Relaxed structures: Zn2SSe

Superlattices of Zn2SSe and Zn2TeSe were built with (0001) interfaces. Each has n planes of S and then n of Te, and n was varied. Each stands free: its atoms and lattice relaxed, so the two kinds of layer share one in-plane lattice. The two pure crystals are given unstrained, in the same structure.

Zn2SSe (P3m1), relaxed in LDA (GPAW):
{"group": "P3m1", "cell": {"a": 3.824, "c": 6.293}, "sites": [["S", "1a", 0, 0, 0.6239], ["Se", "1b", "1/3", "2/3", 0.1278], ["Zn", "1a", 0, 0, 0.9874], ["Zn", "1b", "1/3", "2/3", 0.5109]]}

Zn4TeSSe2 (P3m1), 1 + 1 superlattice, relaxed in r2SCAN (VASP):
{"group": "P3m1", "cell": {"a": 4.035, "c": 13.248}, "sites": [["S", "1a", 0, 0, 0.8119], ["Se", "1c", "2/3", "1/3", 0.0502], ["Se", "1c", "2/3", "1/3", 0.5751], ["Te", "1a", 0, 0, 0.3148], ["Zn", "1a", 0, 0, 0.5138], ["Zn", "1a", 0, 0, 0.9886], ["Zn", "1c", "2/3", "1/3", 0.2344], ["Zn", "1c", "2/3", "1/3", 0.7612]]}

Zn4TeSSe2 (P3m1), 1 + 1 superlattice, relaxed in LDA (GPAW):
{"group": "P3m1", "cell": {"a": 3.95, "c": 12.988}, "sites": [["S", "1a", 0, 0, 0.8115], ["Se", "1c", "2/3", "1/3", 0.0504], ["Se", "1c", "2/3", "1/3", 0.5751], ["Te", "1a", 0, 0, 0.3152], ["Zn", "1a", 0, 0, 0.5136], ["Zn", "1a", 0, 0, 0.9883], ["Zn", "1c", "2/3", "1/3", 0.2346], ["Zn", "1c", "2/3", "1/3", 0.7613]]}

Zn4TeSSe2 (P3m1), 1 + 1 superlattice, relaxed in PBE+D3 (CP2K):
{"group": "P3m1", "cell": {"a": 4.037, "c": 13.304}, "sites": [["S", "1a", 0, 0, 0.812], ["Se", "1c", "2/3", "1/3", 0.0494], ["Se", "1c", "2/3", "1/3", 0.5766], ["Te", "1a", 0, 0, 0.3151], ["Zn", "1a", 0, 0, 0.5137], ["Zn", "1a", 0, 0, 0.9876], ["Zn", "1c", "2/3", "1/3", 0.2327], ["Zn", "1c", "2/3", "1/3", 0.7629]]}

Zn4TeSSe2 (P3m1), 2 + 2 superlattice, relaxed in r2SCAN (VASP):
{"group": "P3m1", "cell": {"a": 4.035, "c": 26.482}, "sites": [["S", "1a", 0, 0, 0.6621], ["S", "1a", 0, 0, 0.8994], ["Se", "1c", "2/3", "1/3", 0.0188], ["Se", "1c", "2/3", "1/3", 0.2813], ["Se", "1c", "2/3", "1/3", 0.5439], ["Se", "1c", "2/3", "1/3", 0.7812], ["Te", "1a", 0, 0, 0.1512], ["Te", "1a", 0, 0, 0.4137], ["Zn", "1a", 0, 0, 0.2509], ["Zn", "1a", 0, 0, 0.5133], ["Zn", "1a", 0, 0, 0.7505], ["Zn", "1a", 0, 0, 0.9878], ["Zn", "1c", "2/3", "1/3", 0.1111], ["Zn", "1c", "2/3", "1/3", 0.3735], ["Zn", "1c", "2/3", "1/3", 0.637], ["Zn", "1c", "2/3", "1/3", 0.8742]]}

Zn4TeSSe2 (P3m1), 2 + 2 superlattice, relaxed in LDA (GPAW):
{"group": "P3m1", "cell": {"a": 3.949, "c": 25.979}, "sites": [["S", "1a", 0, 0, 0.6619], ["S", "1a", 0, 0, 0.8995], ["Se", "1c", "2/3", "1/3", 0.019], ["Se", "1c", "2/3", "1/3", 0.2813], ["Se", "1c", "2/3", "1/3", 0.5438], ["Se", "1c", "2/3", "1/3", 0.7814], ["Te", "1a", 0, 0, 0.1514], ["Te", "1a", 0, 0, 0.4138], ["Zn", "1a", 0, 0, 0.2506], ["Zn", "1a", 0, 0, 0.513], ["Zn", "1a", 0, 0, 0.7503], ["Zn", "1a", 0, 0, 0.988], ["Zn", "1c", "2/3", "1/3", 0.1111], ["Zn", "1c", "2/3", "1/3", 0.3735], ["Zn", "1c", "2/3", "1/3", 0.6369], ["Zn", "1c", "2/3", "1/3", 0.8745]]}

Zn4TeSSe2 (P3m1), 2 + 2 superlattice, relaxed in PBE+D3 (CP2K):
{"group": "P3m1", "cell": {"a": 4.041, "c": 26.568}, "sites": [["S", "1a", 0, 0, 0.6617], ["S", "1a", 0, 0, 0.8991], ["Se", "1c", "2/3", "1/3", 0.0185], ["Se", "1c", "2/3", "1/3", 0.2821], ["Se", "1c", "2/3", "1/3", 0.5438], ["Se", "1c", "2/3", "1/3", 0.7808], ["Te", "1a", 0, 0, 0.1518], ["Te", "1a", 0, 0, 0.4143], ["Zn", "1a", 0, 0, 0.2517], ["Zn", "1a", 0, 0, 0.5134], ["Zn", "1a", 0, 0, 0.7503], ["Zn", "1a", 0, 0, 0.9877], ["Zn", "1c", "2/3", "1/3", 0.1107], ["Zn", "1c", "2/3", "1/3", 0.3742], ["Zn", "1c", "2/3", "1/3", 0.6364], ["Zn", "1c", "2/3", "1/3", 0.8737]]}

Zn4TeSSe2 (P3m1), 3 + 3 superlattice, relaxed in r2SCAN (VASP):
{"group": "P3m1", "cell": {"a": 4.035, "c": 39.744}, "sites": [["S", "1a", 0, 0, 0.6123], ["S", "1a", 0, 0, 0.7708], ["S", "1a", 0, 0, 0.9291], ["Se", "1c", "2/3", "1/3", 0.0084], ["Se", "1c", "2/3", "1/3", 0.1831], ["Se", "1c", "2/3", "1/3", 0.3582], ["Se", "1c", "2/3", "1/3", 0.5333], ["Se", "1c", "2/3", "1/3", 0.6919], ["Se", "1c", "2/3", "1/3", 0.8503], ["Te", "1a", 0, 0, 0.0965], ["Te", "1a", 0, 0, 0.2714], ["Te", "1a", 0, 0, 0.4465], ["Zn", "1a", 0, 0, 0.1628], ["Zn", "1a", 0, 0, 0.3377], ["Zn", "1a", 0, 0, 0.5129], ["Zn", "1a", 0, 0, 0.6712], ["Zn", "1a", 0, 0, 0.8297], ["Zn", "1a", 0, 0, 0.988], ["Zn", "1c", "2/3", "1/3", 0.0698], ["Zn", "1c", "2/3", "1/3", 0.2445], ["Zn", "1c", "2/3", "1/3", 0.4198], ["Zn", "1c", "2/3", "1/3", 0.5953], ["Zn", "1c", "2/3", "1/3", 0.7539], ["Zn", "1c", "2/3", "1/3", 0.9123]]}

Zn4TeSSe2 (P3m1), 3 + 3 superlattice, relaxed in LDA (GPAW):
{"group": "P3m1", "cell": {"a": 3.95, "c": 38.966}, "sites": [["S", "1a", 0, 0, 0.6121], ["S", "1a", 0, 0, 0.7705], ["S", "1a", 0, 0, 0.9289], ["Se", "1c", "2/3", "1/3", 0.0085], ["Se", "1c", "2/3", "1/3", 0.1834], ["Se", "1c", "2/3", "1/3", 0.3584], ["Se", "1c", "2/3", "1/3", 0.5333], ["Se", "1c", "2/3", "1/3", 0.6917], ["Se", "1c", "2/3", "1/3", 0.8501], ["Te", "1a", 0, 0, 0.0968], ["Te", "1a", 0, 0, 0.2717], ["Te", "1a", 0, 0, 0.4467], ["Zn", "1a", 0, 0, 0.163], ["Zn", "1a", 0, 0, 0.3379], ["Zn", "1a", 0, 0, 0.5128], ["Zn", "1a", 0, 0, 0.671], ["Zn", "1a", 0, 0, 0.8294], ["Zn", "1a", 0, 0, 0.9878], ["Zn", "1c", "2/3", "1/3", 0.0699], ["Zn", "1c", "2/3", "1/3", 0.2448], ["Zn", "1c", "2/3", "1/3", 0.4198], ["Zn", "1c", "2/3", "1/3", 0.5954], ["Zn", "1c", "2/3", "1/3", 0.7538], ["Zn", "1c", "2/3", "1/3", 0.9122]]}

Zn2TeSe (P3m1), relaxed in LDA (GPAW):
{"group": "P3m1", "cell": {"a": 4.07, "c": 6.698}, "sites": [["Se", "1b", "1/3", "2/3", 0.1241], ["Te", "1a", 0, 0, 0.628], ["Zn", "1a", 0, 0, 0.0144], ["Zn", "1b", "1/3", "2/3", 0.4835]]}

Zn2TeSe (P3m1), relaxed in PBE+D3 (CP2K):
{"group": "P3m1", "cell": {"a": 4.174, "c": 6.857}, "sites": [["Se", "1b", "1/3", "2/3", 0.1236], ["Te", "1a", 0, 0, 0.6277], ["Zn", "1a", 0, 0, 0.0153], ["Zn", "1b", "1/3", "2/3", 0.4834]]}
